Relaxed structures: LaYBC2

One point defect at a time was put into LaYBC2: B-on-C antisite (site 2 of 2); La-on-Y antisite; La vacancy. The perfect cell has 25 atoms. Its lattice was held, and the atoms relaxed.

A neutral B-on-C antisite (site 2 of 2) in LaYBC2 (I4mm), 25-atom cell, relaxed in r2SCAN:
{"group": "I4", "cell": {"a": 8.492, "c": 11.049}, "sites": [["B", "2a", 0, 0, 0.4231], ["B", "2a", 0, 0, 0.5668], ["B", "8c", 0.0982, 0.3015, 0.9381], ["C", "2a", 0, 0, 0.2899], ["C", "8c", 0.0978, 0.3004, 0.0722], ["C", "8c", 0.099, 0.3024, 0.805], ["La", "2a", 0, 0, 0.805], ["La", "8c", 0.1007, 0.297, 0.3019], ["Y", "2a", 0, 0, 0.0864], ["Y", "8c", 0.1, 0.3037, 0.5926]]}

A neutral B-on-C antisite (site 2 of 2) in LaYBC2 (I4mm), 25-atom cell, relaxed in PBEsol:
{"group": "I4", "cell": {"a": 8.384, "c": 10.956}, "sites": [["B", "2a", 0, 0, 0.4238], ["B", "2a", 0, 0, 0.5689], ["B", "8c", 0.0984, 0.3015, 0.9382], ["C", "2a", 0, 0, 0.2892], ["C", "8c", 0.0982, 0.3003, 0.074], ["C", "8c", 0.0988, 0.3021, 0.8035], ["La", "2a", 0, 0, 0.807], ["La", "8c", 0.1008, 0.2971, 0.3027], ["Y", "2a", 0, 0, 0.0852], ["Y", "8c", 0.1007, 0.3042, 0.5908]]}

A neutral B-on-C antisite (site 2 of 2) in LaYBC2 (I4mm), 25-atom cell, relaxed in r2SCAN+SOC:
{"group": "I4", "cell": {"a": 8.491, "c": 11.048}, "sites": [["B", "2a", 0, 0, 0.4233], ["B", "2a", 0, 0, 0.567], ["B", "8c", 0.0982, 0.3015, 0.9381], ["C", "2a", 0, 0, 0.2901], ["C", "8c", 0.0978, 0.3003, 0.0722], ["C", "8c", 0.099, 0.3024, 0.805], ["La", "2a", 0, 0, 0.8052], ["La", "8c", 0.1007, 0.297, 0.3018], ["Y", "2a", 0, 0, 0.0864], ["Y", "8c", 0.1, 0.3037, 0.5925]]}

A neutral La-on-Y antisite in LaYBC2 (I4mm), 25-atom cell, relaxed in r2SCAN:
{"group": "I4", "cell": {"a": 8.492, "c": 11.049}, "sites": [["B", "2a", 0, 0, 0.2368], ["B", "8c", 0.1017, 0.303, 0.7374], ["C", "2a", 0, 0, 0.104], ["C", "2a", 0, 0, 0.3707], ["C", "8c", 0.1009, 0.3011, 0.6038], ["C", "8c", 0.1048, 0.3122, 0.8715], ["La", "2a", 0, 0, 0.5993], ["La", "2a", 0, 0, 0.8754], ["La", "8c", 0.0997, 0.3001, 0.1005], ["Y", "8c", 0.0985, 0.2972, 0.393]]}

A neutral La-on-Y antisite in LaYBC2 (I4mm), 25-atom cell, relaxed in PBEsol:
{"group": "I4", "cell": {"a": 8.384, "c": 10.956}, "sites": [["B", "2a", 0, 0, 0.236], ["B", "8c", 0.1015, 0.3026, 0.7379], ["C", "2a", 0, 0, 0.1017], ["C", "2a", 0, 0, 0.3715], ["C", "8c", 0.101, 0.3007, 0.6027], ["C", "8c", 0.1041, 0.3117, 0.8736], ["La", "2a", 0, 0, 0.5985], ["La", "2a", 0, 0, 0.8745], ["La", "8c", 0.0997, 0.3004, 0.1018], ["Y", "8c", 0.0993, 0.2976, 0.3913]]}

A neutral La-on-Y antisite in LaYBC2 (I4mm), 25-atom cell, relaxed in r2SCAN+SOC:
{"group": "I4", "cell": {"a": 8.491, "c": 11.048}, "sites": [["B", "2a", 0, 0, 0.2369], ["B", "8c", 0.1017, 0.303, 0.7374], ["C", "2a", 0, 0, 0.1041], ["C", "2a", 0, 0, 0.3708], ["C", "8c", 0.101, 0.3011, 0.6038], ["C", "8c", 0.1048, 0.3122, 0.8715], ["La", "2a", 0, 0, 0.5994], ["La", "2a", 0, 0, 0.8754], ["La", "8c", 0.0997, 0.3001, 0.1004], ["Y", "8c", 0.0984, 0.2972, 0.3929]]}

A neutral La vacancy in LaYBC2 (I4mm), 25-atom cell, relaxed in r2SCAN:
{"group": "I4", "cell": {"a": 8.492, "c": 11.049}, "sites": [["B", "2a", 0, 0, 0.6086], ["B", "8c", 0.1015, 0.3087, 0.1407], ["C", "2a", 0, 0, 0.4769], ["C", "2a", 0, 0, 0.74], ["C", "8c", 0.1007, 0.313, 0.0092], ["C", "8c", 0.1042, 0.3048, 0.2748], ["La", "8c", 0.1099, 0.2986, 0.505], ["Y", "2a", 0, 0, 0.2645], ["Y", "8c", 0.0941, 0.2949, 0.8003]]}

A neutral La vacancy in LaYBC2 (I4mm), 25-atom cell, relaxed in PBEsol:
{"group": "I4", "cell": {"a": 8.384, "c": 10.956}, "sites": [["B", "2a", 0, 0, 0.6086], ["B", "8c", 0.1013, 0.3093, 0.1412], ["C", "2a", 0, 0, 0.4753], ["C", "2a", 0, 0, 0.7415], ["C", "8c", 0.1004, 0.3132, 0.0081], ["C", "8c", 0.1033, 0.3045, 0.2768], ["La", "8c", 0.1101, 0.2985, 0.5059], ["Y", "2a", 0, 0, 0.2631], ["Y", "8c", 0.0951, 0.2958, 0.7983]]}

A neutral La vacancy in LaYBC2 (I4mm), 25-atom cell, relaxed in r2SCAN+SOC:
{"group": "I4", "cell": {"a": 8.491, "c": 11.048}, "sites": [["B", "2a", 0, 0, 0.6086], ["B", "8c", 0.1016, 0.3086, 0.1408], ["C", "2a", 0, 0, 0.4769], ["C", "2a", 0, 0, 0.74], ["C", "8c", 0.1007, 0.3129, 0.0092], ["C", "8c", 0.1042, 0.3048, 0.2749], ["La", "8c", 0.1099, 0.2986, 0.5049], ["Y", "2a", 0, 0, 0.2645], ["Y", "8c", 0.0941, 0.2949, 0.8002]]}
